Relaxed structures: Cd2ZnSeTe2

Films of Cd2ZnSeTe2 with (010) faces were cut to different thicknesses. Each has the bulk's composition, and bare surfaces. Indices refer to the conventional cell of the ordered crystal (Cm). The in-plane lattice was held at the bulk's, and all atoms relaxed.

Cd2ZnSeTe2 (Cm), relaxed in HSE06 (VASP):
{"group": "Cm", "cell": {"a": 14.67, "b": 4.438, "c": 6.289, "beta": 115.05}, "sites": [["Cd", "2a", 0.0035, 0, 0.9838], ["Cd", "2a", 0.339, 0, 0.3493], ["Se", "2a", 0.0073, 0.5, 0.7472], ["Te", "2a", 0.1646, 0, 0.4375], ["Te", "2a", 0.3274, 0.5, 0.0637], ["Zn", "2a", 0.1582, 0.5, 0.6684]]}

The (010) surface of Cd2ZnSeTe2 (Cm), 4.4 Å film, relaxed in HSE06 (VASP):
12
Lattice="13.2894 -0.0011 0 -0.0363 6.2889 0 0 0 15.196" pbc="T T F"
Te 4.356 4.627 6.145
Te 9.002 4.406 6.178
Se 13.147 4.418 6.502
Cd 6.612 3.326 7.123
Cd 2.133 3.406 7.301
Zn 11.126 3.396 7.329
Zn 4.5 0.252 7.867
Cd 8.796 0.261 7.895
Cd 13.275 0.181 8.073
Se 6.52 1.274 8.694
Te 2.376 1.262 9.018
Te 11.019 1.482 9.051

The (010) surface of Cd2ZnSeTe2 (Cm), 4.4 Å film, relaxed in PBEsol (GPAW):
12
Lattice="13.1129 0.001 0 -0.0348 6.2078 0 0 0 15.196" pbc="T T F"
Te 8.877 4.349 6.179
Te 4.304 4.567 6.167
Se 12.975 4.362 6.465
Cd 6.528 3.281 7.158
Cd 2.101 3.365 7.317
Zn 10.979 3.358 7.324
Zn 4.44 0.254 7.872
Cd 8.675 0.262 7.879
Cd 13.102 0.177 8.038
Se 6.436 1.258 8.731
Te 2.338 1.245 9.017
Te 10.878 1.464 9.029

The (010) surface of Cd2ZnSeTe2 (Cm), 4.4 Å film, relaxed in r2SCAN (VASP):
12
Lattice="13.2594 -0.0067 0 -0.0388 6.2813 0 0 0 15.196" pbc="T T F"
Te 4.341 4.628 6.144
Te 8.992 4.385 6.167
Se 13.109 4.399 6.506
Cd 6.596 3.325 7.129
Cd 2.128 3.406 7.326
Zn 11.098 3.39 7.338
Zn 4.487 0.252 7.858
Cd 8.777 0.262 7.87
Cd 13.245 0.181 8.067
Se 6.499 1.261 8.69
Te 2.381 1.248 9.029
Te 10.99 1.484 9.052

The (010) surface of Cd2ZnSeTe2 (Cm), 6.6 Å film, relaxed in HSE06 (VASP):
18
Lattice="13.2894 -0.0011 0 -0.0363 6.2889 0 0 0 17.392" pbc="T T F"
Te 8.94 4.636 6.226
Te 4.43 4.827 6.338
Se 13.135 4.64 6.383
Cd 6.641 3.253 6.931
Cd 2.09 3.446 6.893
Zn 11.134 3.461 6.951
Te 2.289 1.313 8.696
Se 6.564 1.291 8.696
Te 11.064 1.52 8.696
Cd 8.766 6.043 8.696
Cd 13.209 5.972 8.696
Zn 4.496 6.076 8.696
Zn 11.134 3.461 10.441
Cd 6.641 3.253 10.461
Cd 2.09 3.446 10.499
Se 13.135 4.64 11.009
Te 4.43 4.827 11.054
Te 8.94 4.636 11.166

The (010) surface of Cd2ZnSeTe2 (Cm), 6.6 Å film, relaxed in PBEsol (GPAW):
18
Lattice="13.1129 0.001 0 -0.0348 6.2078 0 0 0 17.392" pbc="T T F"
Te 8.826 4.586 6.243
Se 12.959 4.59 6.384
Te 4.372 4.777 6.36
Cd 6.558 3.232 6.993
Cd 2.063 3.416 6.961
Zn 10.985 3.425 7.002
Te 2.257 1.271 8.696
Se 6.477 1.255 8.696
Te 10.917 1.481 8.696
Cd 8.651 5.944 8.696
Cd 13.032 5.865 8.696
Zn 4.434 5.982 8.696
Cd 6.558 3.232 10.399
Cd 2.063 3.416 10.431
Zn 10.985 3.425 10.39
Se 12.959 4.59 11.008
Te 4.372 4.777 11.032
Te 8.826 4.586 11.149

The (010) surface of Cd2ZnSeTe2 (Cm), 6.6 Å film, relaxed in r2SCAN (VASP):
18
Lattice="13.2594 -0.0067 0 -0.0388 6.2813 0 0 0 17.392" pbc="T T F"
Te 8.927 4.625 6.218
Te 4.422 4.83 6.344
Se 13.092 4.624 6.378
Cd 2.083 3.454 6.924
Cd 6.63 3.254 6.957
Zn 11.102 3.459 6.968
Te 2.29 1.295 8.696
Se 6.546 1.269 8.696
Te 11.036 1.52 8.696
Cd 13.169 5.946 8.696
Cd 8.747 6.016 8.696
Zn 4.486 6.057 8.696
Cd 6.63 3.254 10.435
Zn 11.102 3.459 10.424
Cd 2.083 3.454 10.468
Se 13.092 4.624 11.014
Te 4.422 4.83 11.048
Te 8.927 4.625 11.174

The (010) surface of Cd2ZnSeTe2 (Cm), 8.8 Å film, relaxed in HSE06 (VASP):
24
Lattice="13.2894 -0.0011 0 -0.0363 6.2889 0 0 0 19.5879" pbc="T T F"
Te 8.963 4.594 6.154
Te 4.423 4.841 6.246
Se 13.123 4.622 6.367
Cd 6.635 3.35 7.029
Cd 2.101 3.513 6.989
Zn 11.133 3.481 7.06
Zn 4.489 6.223 8.486
Cd 8.767 6.18 8.465
Cd 13.208 6.04 8.58
Se 6.557 1.361 8.732
Te 2.28 1.378 8.754
Te 11.076 1.576 8.832
Te 8.907 4.522 10.834
Te 4.413 4.721 10.756
Se 13.183 4.505 10.856
Cd 6.581 2.896 11.008
Cd 2.14 3.036 11.123
Zn 11.151 3.078 11.102
Zn 4.506 0.337 12.528
Cd 0.008 0.206 12.559
Cd 8.764 0.368 12.599
Se 6.497 1.478 13.221
Te 11.086 1.696 13.342
Te 2.337 1.45 13.434

The (010) surface of Cd2ZnSeTe2 (Cm), 8.8 Å film, relaxed in PBEsol (GPAW):
24
Lattice="13.1129 0.001 0 -0.0348 6.2078 0 0 0 19.5879" pbc="T T F"
Te 8.846 4.542 6.186
Te 4.366 4.784 6.285
Se 12.95 4.576 6.381
Cd 6.553 3.328 7.109
Cd 2.071 3.487 7.07
Zn 10.986 3.454 7.118
Zn 4.427 6.126 8.508
Cd 8.652 6.087 8.484
Cd 13.031 5.952 8.594
Te 2.251 1.347 8.777
Se 6.469 1.331 8.759
Te 10.927 1.55 8.848
Te 4.354 4.654 10.74
Se 13.008 4.435 10.829
Te 8.79 4.451 10.811
Cd 6.492 2.848 10.994
Cd 2.113 2.983 11.104
Zn 11.001 3.023 11.08
Cd 0.014 0.224 12.479
Zn 4.447 0.35 12.47
Cd 8.645 0.384 12.518
Se 6.411 1.472 13.207
Te 10.939 1.68 13.303
Te 2.307 1.438 13.402

The (010) surface of Cd2ZnSeTe2 (Cm), 8.8 Å film, relaxed in r2SCAN (VASP):
24
Lattice="13.2594 -0.0067 0 -0.0388 6.2813 0 0 0 19.5879" pbc="T T F"
Te 8.951 4.578 6.15
Te 4.415 4.844 6.253
Se 13.081 4.606 6.364
Cd 2.093 3.527 7.023
Cd 6.623 3.354 7.062
Zn 11.104 3.482 7.081
Zn 4.477 6.209 8.487
Cd 8.746 6.158 8.465
Cd 13.169 6.02 8.581
Se 6.536 1.344 8.74
Te 2.281 1.365 8.755
Te 11.049 1.577 8.836
Te 8.891 4.503 10.833
Se 13.147 4.481 10.848
Te 4.4 4.721 10.752
Cd 6.558 2.883 11.007
Cd 2.136 3.02 11.123
Zn 11.126 3.065 11.101
Cd 0.012 0.216 12.526
Zn 4.494 0.345 12.507
Cd 8.742 0.383 12.565
Se 6.471 1.469 13.224
Te 11.064 1.7 13.335
Te 2.341 1.44 13.438
